Relaxed structures: SnHf2SiO8

One point defect at a time was put into SnHf2SiO8: O vacancy (next to 2 Hf and 1 Sn); Sn-on-Hf antisite. The perfect cell has 36 atoms. Its lattice was held, and the atoms relaxed.

A neutral O vacancy (next to 2 Hf and 1 Sn) in SnHf2SiO8 (Immm), 36-atom cell, relaxed in PBEsol (VASP):
{"group": "Imm2", "cell": {"a": 6.59, "b": 18.473, "c": 6.592}, "sites": [["Hf", "4d", 0, 0.0828, 0.9923], ["Hf", "4d", 0, 0.2495, 0.9869], ["Hf", "4d", 0, 0.4146, 0.0306], ["O", "2a", 0, 0, 0.2044], ["O", "2a", 0, 0, 0.779], ["O", "2b", 0, 0.5, 0.2127], ["O", "4d", 0, 0.166, 0.7905], ["O", "4d", 0, 0.1676, 0.191], ["O", "4d", 0, 0.3302, 0.2081], ["O", "4d", 0, 0.3371, 0.793], ["O", "8e", 0.1844, 0.2602, 0.5014], ["O", "8e", 0.1877, 0.4024, 0.496], ["O", "8e", 0.1883, 0.0717, 0.4906], ["Si", "2a", 0, 0, 0.4946], ["Si", "4d", 0, 0.3338, 0.5099], ["Sn", "2b", 0, 0.5, 0.5723], ["Sn", "4d", 0, 0.1669, 0.4895]]}

A neutral Sn-on-Hf antisite in SnHf2SiO8 (Immm), 36-atom cell, relaxed in PBEsol (VASP):
36
Lattice="0 -6.5898 0 6.5917 0 0 -3.2959 -3.2949 9.2364" pbc="T T T"
Sn 0 -3.295 0.006
O 1.986 -3.295 0.005
O 4.606 -3.295 0.005
O 3.296 -5.371 1.335
O 3.296 -1.219 1.335
Hf 0 -6.59 1.536
Hf 3.296 -3.295 1.555
O 0 -4.51 1.743
O 0 -2.079 1.743
O 1.308 -6.59 3.076
Sn 3.296 -6.59 3.064
O 5.283 -6.59 3.076
Si 0 -3.295 3.096
O 1.898 -3.295 3.076
O 4.694 -3.295 3.076
O 0 -4.516 4.424
O 0 -2.074 4.424
Hf 0 -6.59 4.627
Sn 3.296 -3.295 4.619
O 3.296 -7.798 4.788
O 3.296 -5.381 4.788
O -1.394 -6.59 6.16
O 1.394 -6.59 6.16
Si 3.296 -6.59 6.165
O -1.979 -3.295 6.165
Sn 0 -3.295 6.152
O 1.979 -3.295 6.165
O 3.296 -7.808 7.502
O 3.296 -5.372 7.502
Hf 0 -6.59 7.691
Hf 3.296 -3.295 7.714
O 0 -8.666 7.893
O 0 -4.513 7.893
O -1.904 -3.295 9.234
Si 0 -3.295 9.231
O 1.904 -3.295 9.234
